Relaxed structures: Cd7HgS8

Biaxial strain was applied to Cd7HgS8 in the (010) plane. Positive strain is tensile. Indices refer to the conventional cell of the ordered crystal (Cm). On the hexagonal axes of the simpler crystal in which Cd and Hg aren't told apart, (010) is of the type {11-20}. The atoms and the rest of the lattice relaxed, so that the only stress is the imposed one.

Cd7HgS8 (Cm), -2% biaxial strain in the (010) plane, relaxed in PBEsol (VASP):
{"group": "Cm", "cell": {"a": 13.194, "b": 8.465, "c": 7.017, "beta": 90.0}, "sites": [["Cd", "2a", 0.2482, 0, 0.6645], ["Cd", "2a", 0.4977, 0, 0.3352], ["Cd", "2a", 0.4988, 0.5, 0.3341], ["Cd", "4b", 0.2486, 0.25, 0.1654], ["Cd", "4b", 0.498, 0.2492, 0.8353], ["Hg", "2a", 0.2487, 0.5, 0.665], ["S", "2a", 0.1883, 0.5, 0.3225], ["S", "2a", 0.1895, 0, 0.3246], ["S", "2a", 0.4388, 0, 0.6751], ["S", "2a", 0.4411, 0.5, 0.675], ["S", "4b", 0.1887, 0.2487, 0.826], ["S", "4b", 0.4391, 0.2502, 0.1753]]}

Cd7HgS8 (Cm), -1% biaxial strain in the (010) plane, relaxed in PBEsol (VASP):
{"group": "Cm", "cell": {"a": 13.329, "b": 8.363, "c": 7.088, "beta": 90.0}, "sites": [["Cd", "2a", 0.2489, 0, 0.6657], ["Cd", "2a", 0.4984, 0, 0.334], ["Cd", "2a", 0.4994, 0.5, 0.3329], ["Cd", "4b", 0.2493, 0.25, 0.1666], ["Cd", "4b", 0.4987, 0.2493, 0.834], ["Hg", "2a", 0.2494, 0.5, 0.6662], ["S", "2a", 0.1877, 0.5, 0.3273], ["S", "2a", 0.1887, 0, 0.3294], ["S", "2a", 0.4382, 0, 0.6704], ["S", "2a", 0.4402, 0.5, 0.6701], ["S", "4b", 0.188, 0.2486, 0.8307], ["S", "4b", 0.4384, 0.2501, 0.1706]]}

Cd7HgS8 (Cm), +1% biaxial strain in the (010) plane, relaxed in PBEsol (VASP):
{"group": "Cm", "cell": {"a": 13.598, "b": 8.173, "c": 7.232, "beta": 90.0}, "sites": [["Cd", "2a", 0.0006, 0, 0.3322], ["Cd", "2a", 0.2502, 0, 0.6664], ["Cd", "2a", 0.4997, 0, 0.3335], ["Cd", "4b", 0.2505, 0.2498, 0.1672], ["Cd", "4b", 0.5, 0.2493, 0.8335], ["Hg", "2a", 0.2508, 0.5, 0.6664], ["S", "2a", 0.1866, 0.5, 0.3344], ["S", "2a", 0.1874, 0, 0.3367], ["S", "2a", 0.437, 0, 0.6634], ["S", "2a", 0.4388, 0.5, 0.663], ["S", "4b", 0.1868, 0.2485, 0.8378], ["S", "4b", 0.4372, 0.25, 0.1635]]}

Cd7HgS8 (Cm), +2% biaxial strain in the (010) plane, relaxed in PBEsol (VASP):
{"group": "Cm", "cell": {"a": 13.733, "b": 8.085, "c": 7.303, "beta": 90.0}, "sites": [["Cd", "2a", 0.0003, 0.5, 0.3339], ["Cd", "2a", 0.0012, 0, 0.3325], ["Cd", "2a", 0.2507, 0, 0.6661], ["Cd", "4b", 0.0005, 0.2507, 0.8339], ["Cd", "4b", 0.251, 0.2498, 0.1668], ["Hg", "2a", 0.2515, 0.5, 0.6659], ["S", "2a", 0.1861, 0.5, 0.337], ["S", "2a", 0.1869, 0, 0.3393], ["S", "2a", 0.4364, 0, 0.6609], ["S", "2a", 0.4383, 0.5, 0.6604], ["S", "4b", 0.1862, 0.2486, 0.8403], ["S", "4b", 0.4366, 0.25, 0.161]]}

Cd7HgS8 (Cm), +2% biaxial strain in the (010) plane, other dimensions held, relaxed in PBEsol (VASP):
{"group": "Cm", "cell": {"a": 13.733, "b": 8.266, "c": 7.303, "beta": 90.0}, "sites": [["Cd", "2a", 0.0005, 0, 0.3327], ["Cd", "2a", 0.2502, 0, 0.666], ["Cd", "2a", 0.4997, 0, 0.3338], ["Cd", "4b", 0.2504, 0.2498, 0.1669], ["Cd", "4b", 0.4999, 0.2494, 0.8337], ["Hg", "2a", 0.2505, 0.5, 0.6662], ["S", "2a", 0.1867, 0.5, 0.3338], ["S", "2a", 0.1875, 0, 0.3361], ["S", "2a", 0.4372, 0, 0.664], ["S", "2a", 0.4388, 0.5, 0.6637], ["S", "4b", 0.1869, 0.2485, 0.8372], ["S", "4b", 0.4373, 0.25, 0.1641]]}
